Relaxed structures: In3Al3As2Sb4

In In3Al3As2Sb4, every Al atom was replaced by B or Ga. Each began in the structure of In3Al3As2Sb4, and the atoms and the lattice relaxed within its symmetry.

In3Al3As2Sb4 (P3m1), relaxed in optB86b-vdW (VASP):
{"group": "P3m1", "cell": {"a": 4.406, "c": 21.671}, "sites": [["Al", "1a", 0, 0, 0.3397], ["Al", "1b", "1/3", "2/3", 0.4851], ["Al", "1c", "2/3", "1/3", 0.1746], ["As", "1a", 0, 0, 0.4544], ["As", "1a", 0, 0, 0.9627], ["In", "1a", 0, 0, 0.8405], ["In", "1b", "1/3", "2/3", 0.0026], ["In", "1c", "2/3", "1/3", 0.6595], ["Sb", "1b", "1/3", "2/3", 0.1341], ["Sb", "1b", "1/3", "2/3", 0.6086], ["Sb", "1c", "2/3", "1/3", 0.2985], ["Sb", "1c", "2/3", "1/3", 0.7895]]}

In3Al3As2Sb4 (P3m1), relaxed in SOGGA11 (VASP):
{"group": "P3m1", "cell": {"a": 4.387, "c": 21.702}, "sites": [["Al", "1a", 0, 0, 0.3404], ["Al", "1b", "1/3", "2/3", 0.4816], ["Al", "1c", "2/3", "1/3", 0.1765], ["As", "1a", 0, 0, 0.454], ["As", "1a", 0, 0, 0.9643], ["In", "1a", 0, 0, 0.8424], ["In", "1b", "1/3", "2/3", 0.0041], ["In", "1c", "2/3", "1/3", 0.6582], ["Sb", "1b", "1/3", "2/3", 0.136], ["Sb", "1b", "1/3", "2/3", 0.6045], ["Sb", "1c", "2/3", "1/3", 0.2995], ["Sb", "1c", "2/3", "1/3", 0.7884]]}

In3Al3As2Sb4 (P3m1), relaxed in r2SCANh (VASP):
{"group": "P3m1", "cell": {"a": 4.376, "c": 21.507}, "sites": [["Al", "1a", 0, 0, 0.3397], ["Al", "1b", "1/3", "2/3", 0.4866], ["Al", "1c", "2/3", "1/3", 0.1741], ["As", "1a", 0, 0, 0.4543], ["As", "1a", 0, 0, 0.9623], ["In", "1a", 0, 0, 0.8398], ["In", "1b", "1/3", "2/3", 0.0019], ["In", "1c", "2/3", "1/3", 0.6599], ["Sb", "1b", "1/3", "2/3", 0.1335], ["Sb", "1b", "1/3", "2/3", 0.6096], ["Sb", "1c", "2/3", "1/3", 0.2983], ["Sb", "1c", "2/3", "1/3", 0.79]]}

In3Al3As2Sb4 (P3m1), relaxed in r2SCANh+SOC (our DFT code):
{"group": "P3m1", "cell": {"a": 4.376, "c": 21.542}, "sites": [["Al", "1a", 0, 0, 0.3397], ["Al", "1b", "1/3", "2/3", 0.4851], ["Al", "1c", "2/3", "1/3", 0.1745], ["As", "1a", 0, 0, 0.4543], ["As", "1a", 0, 0, 0.9628], ["In", "1a", 0, 0, 0.8409], ["In", "1b", "1/3", "2/3", 0.0023], ["In", "1c", "2/3", "1/3", 0.6597], ["Sb", "1b", "1/3", "2/3", 0.1338], ["Sb", "1b", "1/3", "2/3", 0.6088], ["Sb", "1c", "2/3", "1/3", 0.2984], ["Sb", "1c", "2/3", "1/3", 0.7897]]}

In3B3As2Sb4 (P3m1), unstable to distortion according to a learned potential, relaxed in PBEsol (our DFT code):
{"group": "P3m1", "cell": {"a": 3.53, "c": 25.099}, "sites": [["As", "1a", 0, 0, 0.4137], ["As", "1a", 0, 0, 0.9978], ["B", "1a", 0, 0, 0.3317], ["B", "1b", "1/3", "2/3", 0.4398], ["B", "1c", "2/3", "1/3", 0.2096], ["In", "1a", 0, 0, 0.8707], ["In", "1b", "1/3", "2/3", 0.0642], ["In", "1c", "2/3", "1/3", 0.6462], ["Sb", "1b", "1/3", "2/3", 0.1769], ["Sb", "1b", "1/3", "2/3", 0.5311], ["Sb", "1c", "2/3", "1/3", 0.2992], ["Sb", "1c", "2/3", "1/3", 0.7691]]}

In3Ga3As2Sb4 (P3m1), relaxed in r2SCAN (our DFT code):
{"group": "P3m1", "cell": {"a": 4.384, "c": 21.542}, "sites": [["As", "1a", 0, 0, 0.4529], ["As", "1a", 0, 0, 0.9633], ["Ga", "1a", 0, 0, 0.3387], ["Ga", "1b", "1/3", "2/3", 0.4849], ["Ga", "1c", "2/3", "1/3", 0.1753], ["In", "1a", 0, 0, 0.841], ["In", "1b", "1/3", "2/3", 0.0032], ["In", "1c", "2/3", "1/3", 0.6593], ["Sb", "1b", "1/3", "2/3", 0.135], ["Sb", "1b", "1/3", "2/3", 0.6083], ["Sb", "1c", "2/3", "1/3", 0.2984], ["Sb", "1c", "2/3", "1/3", 0.7897]]}

In3Ga3As2Sb4 (P3m1), relaxed in PBEsol (our DFT code):
{"group": "P3m1", "cell": {"a": 4.365, "c": 21.456}, "sites": [["As", "1a", 0, 0, 0.4532], ["As", "1a", 0, 0, 0.9636], ["Ga", "1a", 0, 0, 0.3385], ["Ga", "1b", "1/3", "2/3", 0.4845], ["Ga", "1c", "2/3", "1/3", 0.1752], ["In", "1a", 0, 0, 0.8414], ["In", "1b", "1/3", "2/3", 0.0032], ["In", "1c", "2/3", "1/3", 0.6595], ["Sb", "1b", "1/3", "2/3", 0.1349], ["Sb", "1b", "1/3", "2/3", 0.6081], ["Sb", "1c", "2/3", "1/3", 0.2984], ["Sb", "1c", "2/3", "1/3", 0.7897]]}

In3Ga3As2Sb4 (P3m1), relaxed in optB86b-vdW (VASP):
{"group": "P3m1", "cell": {"a": 4.404, "c": 21.65}, "sites": [["As", "1a", 0, 0, 0.4531], ["As", "1a", 0, 0, 0.9636], ["Ga", "1a", 0, 0, 0.3384], ["Ga", "1b", "1/3", "2/3", 0.4844], ["Ga", "1c", "2/3", "1/3", 0.1753], ["In", "1a", 0, 0, 0.8414], ["In", "1b", "1/3", "2/3", 0.0033], ["In", "1c", "2/3", "1/3", 0.6594], ["Sb", "1b", "1/3", "2/3", 0.135], ["Sb", "1b", "1/3", "2/3", 0.6081], ["Sb", "1c", "2/3", "1/3", 0.2984], ["Sb", "1c", "2/3", "1/3", 0.7896]]}

In3Ga3As2Sb4 (P3m1), relaxed in r2SCANh+SOC (our DFT code):
{"group": "P3m1", "cell": {"a": 4.367, "c": 21.499}, "sites": [["As", "1a", 0, 0, 0.4531], ["As", "1a", 0, 0, 0.9632], ["Ga", "1a", 0, 0, 0.3387], ["Ga", "1b", "1/3", "2/3", 0.485], ["Ga", "1c", "2/3", "1/3", 0.1752], ["In", "1a", 0, 0, 0.841], ["In", "1b", "1/3", "2/3", 0.0032], ["In", "1c", "2/3", "1/3", 0.6594], ["Sb", "1b", "1/3", "2/3", 0.1348], ["Sb", "1b", "1/3", "2/3", 0.6084], ["Sb", "1c", "2/3", "1/3", 0.2984], ["Sb", "1c", "2/3", "1/3", 0.7897]]}

In3Ga3As2Sb4 (P3m1), held on the lattice of In3Al3As2Sb4, relaxed in r2SCAN (our DFT code):
{"group": "P3m1", "cell": {"a": 4.39, "c": 21.578}, "sites": [["As", "1a", 0, 0, 0.4529], ["As", "1a", 0, 0, 0.9632], ["Ga", "1a", 0, 0, 0.3386], ["Ga", "1b", "1/3", "2/3", 0.4852], ["Ga", "1c", "2/3", "1/3", 0.1752], ["In", "1a", 0, 0, 0.8409], ["In", "1b", "1/3", "2/3", 0.003], ["In", "1c", "2/3", "1/3", 0.6593], ["Sb", "1b", "1/3", "2/3", 0.1349], ["Sb", "1b", "1/3", "2/3", 0.6085], ["Sb", "1c", "2/3", "1/3", 0.2984], ["Sb", "1c", "2/3", "1/3", 0.7898]]}

In3Ga3As2Sb4 (P3m1), held on the lattice of In3Al3As2Sb4, relaxed in PBEsol (our DFT code):
{"group": "P3m1", "cell": {"a": 4.374, "c": 21.48}, "sites": [["As", "1a", 0, 0, 0.4533], ["As", "1a", 0, 0, 0.9634], ["Ga", "1a", 0, 0, 0.3385], ["Ga", "1b", "1/3", "2/3", 0.4848], ["Ga", "1c", "2/3", "1/3", 0.1751], ["In", "1a", 0, 0, 0.8411], ["In", "1b", "1/3", "2/3", 0.0031], ["In", "1c", "2/3", "1/3", 0.6594], ["Sb", "1b", "1/3", "2/3", 0.1349], ["Sb", "1b", "1/3", "2/3", 0.6084], ["Sb", "1c", "2/3", "1/3", 0.2984], ["Sb", "1c", "2/3", "1/3", 0.7897]]}
